Relaxed structures: MgFeClBr3

A uniaxial stress strained a sheet of MgFeClBr3 in its plane, at right angles to a shortest lattice vector. Positive strain is tensile. The atoms and the rest of the lattice relaxed, so that the only stress is the imposed one.

A sheet of MgFeClBr3, +1% uniaxial strain in its plane, at right angles to a shortest lattice vector, spin-polarized, relaxed in PBEsol (VASP):
6
Lattice="0 3.6634 0 -6.4952 0 0 0 0 16.0804" pbc="T T F"
Br -4.284 0 6.486
Cl -1.126 1.832 6.667
Mg -0.027 0 7.954
Fe -3.238 1.832 7.992
Br -2.199 0 9.488
Br -5.364 1.832 9.469

A sheet of MgFeClBr3, +2% uniaxial strain in its plane, at right angles to a shortest lattice vector, spin-polarized, relaxed in PBEsol (VASP):
6
Lattice="0 3.6548 0 -6.5596 0 0 0 0 16.0804" pbc="T T F"
Br -4.327 0 6.492
Cl -1.139 1.827 6.673
Mg -0.029 0 7.954
Fe -3.27 1.827 7.992
Br -2.22 0 9.483
Br -5.414 1.827 9.462

A sheet of MgFeClBr3, +4% uniaxial strain in its plane, at right angles to a shortest lattice vector, spin-polarized, relaxed in PBEsol (VASP):
6
Lattice="0 3.6394 0 -6.6882 0 0 0 0 16.0804" pbc="T T F"
Br -4.41 0 6.503
Cl -1.161 1.82 6.684
Mg -0.032 0 7.955
Fe -3.336 1.82 7.993
Br -5.516 1.82 9.449
Br -2.265 0 9.473

A sheet of MgFeClBr3, +4% uniaxial strain in its plane, at right angles to a shortest lattice vector, other dimensions held, spin-polarized, relaxed in PBEsol (VASP):
6
Lattice="0 3.6723 0 -6.6882 0 0 0 0 16.0804" pbc="T T F"
Br -4.407 0 6.51
Cl -1.159 1.836 6.692
Mg -0.032 0 7.956
Fe -3.335 1.836 7.991
Br -5.518 1.836 9.442
Br -2.269 0 9.466
